Relaxed structures: Li3BaTa4O12

One point defect at a time was put into Li3BaTa4O12: Ta-on-Li antisite; O vacancy. The perfect cell has 40 atoms. Its lattice was held, and the atoms relaxed.

A neutral Ta-on-Li antisite in Li3BaTa4O12 (Im-3), 40-atom cell, relaxed in r2SCAN:
{"group": "Pmm2", "cell": {"a": 7.721, "b": 7.721, "c": 7.721}, "sites": [["Ba", "1b", 0, 0.5, 0.5042], ["Ba", "1c", 0.5, 0, 0.0035], ["Li", "1a", 0, 0, 0.4774], ["Li", "1b", 0, 0.5, 0.0029], ["Li", "1c", 0.5, 0, 0.5016], ["Li", "1d", 0.5, 0.5, 0.0087], ["Li", "1d", 0.5, 0.5, 0.5048], ["O", "2e", 0.3015, 0, 0.299], ["O", "2e", 0.3173, 0, 0.7002], ["O", "2f", 0.1943, 0.5, 0.7988], ["O", "2f", 0.1979, 0.5, 0.2014], ["O", "2g", 0, 0.1792, 0.708], ["O", "2g", 0, 0.2062, 0.3086], ["O", "2h", 0.5, 0.2947, 0.1933], ["O", "2h", 0.5, 0.3019, 0.8059], ["O", "4i", 0.1848, 0.1794, 0.0011], ["O", "4i", 0.2973, 0.3039, 0.5003], ["Ta", "1a", 0, 0, 0.9277], ["Ta", "4i", 0.2513, 0.2513, 0.2565], ["Ta", "4i", 0.2563, 0.2501, 0.7487]]}

A neutral Ta-on-Li antisite in Li3BaTa4O12 (Im-3), 40-atom cell, relaxed in PBEsol:
{"group": "Pmm2", "cell": {"a": 7.701, "b": 7.701, "c": 7.701}, "sites": [["Ba", "1b", 0, 0.5, 0.5034], ["Ba", "1c", 0.5, 0, 0.0037], ["Li", "1a", 0, 0, 0.4773], ["Li", "1b", 0, 0.5, 0.0039], ["Li", "1c", 0.5, 0, 0.5007], ["Li", "1d", 0.5, 0.5, 0.0094], ["Li", "1d", 0.5, 0.5, 0.5041], ["O", "2e", 0.3023, 0, 0.2991], ["O", "2e", 0.317, 0, 0.7017], ["O", "2f", 0.1934, 0.5, 0.799], ["O", "2f", 0.1975, 0.5, 0.2012], ["O", "2g", 0, 0.1783, 0.7071], ["O", "2g", 0, 0.2068, 0.3092], ["O", "2h", 0.5, 0.2944, 0.1927], ["O", "2h", 0.5, 0.3019, 0.8063], ["O", "4i", 0.1838, 0.1779, 0.0013], ["O", "4i", 0.2967, 0.3039, 0.5005], ["Ta", "1a", 0, 0, 0.9249], ["Ta", "4i", 0.2511, 0.2512, 0.2562], ["Ta", "4i", 0.2561, 0.2505, 0.7492]]}

A neutral O vacancy in Li3BaTa4O12 (Im-3), 40-atom cell, relaxed in r2SCAN:
39
Lattice="7.7212 0 0 0 7.7212 0 0 0 7.7212" pbc="T T T"
Ba 7.703 0.014 0
O 2.305 1.484 0
Li 7.605 3.824 0
Li 3.823 3.927 0
O 2.28 6.171 0
O 5.408 6.199 0
Li 3.764 7.571 0
O 0.031 2.299 1.529
O 7.708 5.443 1.525
O 2.347 3.858 1.58
O 5.39 3.853 1.565
Ta 1.927 1.931 1.91
Ta 5.795 1.969 1.941
Ta 1.913 5.781 1.932
Ta 5.786 5.819 1.933
O 6.185 0.015 2.25
O 3.907 1.585 2.277
O 3.849 6.139 2.338
O 1.533 7.718 2.28
Li 0.028 0.097 3.861
O 1.645 2.299 3.861
O 6.268 2.32 3.861
Li 0.022 3.876 3.861
Ba 3.868 3.862 3.861
O 1.572 5.361 3.861
O 6.131 5.4 3.861
Li 3.824 7.682 3.861
O 3.907 1.585 5.445
O 3.849 6.139 5.383
O 1.533 7.718 5.441
O 6.185 0.015 5.471
Ta 1.927 1.931 5.811
Ta 5.795 1.969 5.78
Ta 1.913 5.781 5.79
Ta 5.786 5.819 5.788
O 2.347 3.858 6.141
O 0.031 2.299 6.192
O 5.39 3.853 6.156
O 7.708 5.443 6.196

A neutral O vacancy in Li3BaTa4O12 (Im-3), 40-atom cell, relaxed in PBEsol:
39
Lattice="7.7008 0 0 0 7.7008 0 0 0 7.7008" pbc="T T T"
Ba 7.688 0.011 0
O 2.309 1.471 0
Li 7.57 3.815 0
Li 3.812 3.895 0
O 2.275 6.161 0
O 5.39 6.197 0
Li 3.761 7.569 0
O 0.027 2.294 1.52
O 7.686 5.429 1.514
O 2.345 3.846 1.574
O 5.37 3.844 1.559
Ta 1.924 1.923 1.906
Ta 5.785 1.964 1.945
Ta 1.909 5.764 1.924
Ta 5.768 5.802 1.926
O 6.172 0.019 2.242
O 3.895 1.58 2.279
O 3.837 6.123 2.339
O 1.521 7.697 2.276
Li 0.043 0.067 3.85
O 1.64 2.3 3.85
O 6.247 2.322 3.85
Li 0.031 3.879 3.85
Ba 3.854 3.853 3.85
O 1.564 5.342 3.85
O 6.116 5.384 3.85
Li 3.81 7.664 3.85
O 3.895 1.58 5.422
O 3.837 6.123 5.361
O 1.521 7.697 5.425
O 6.172 0.019 5.458
Ta 1.924 1.923 5.795
Ta 5.785 1.964 5.756
Ta 1.909 5.764 5.776
Ta 5.768 5.802 5.775
O 2.345 3.846 6.127
O 5.37 3.844 6.142
O 0.027 2.294 6.181
O 7.686 5.429 6.187
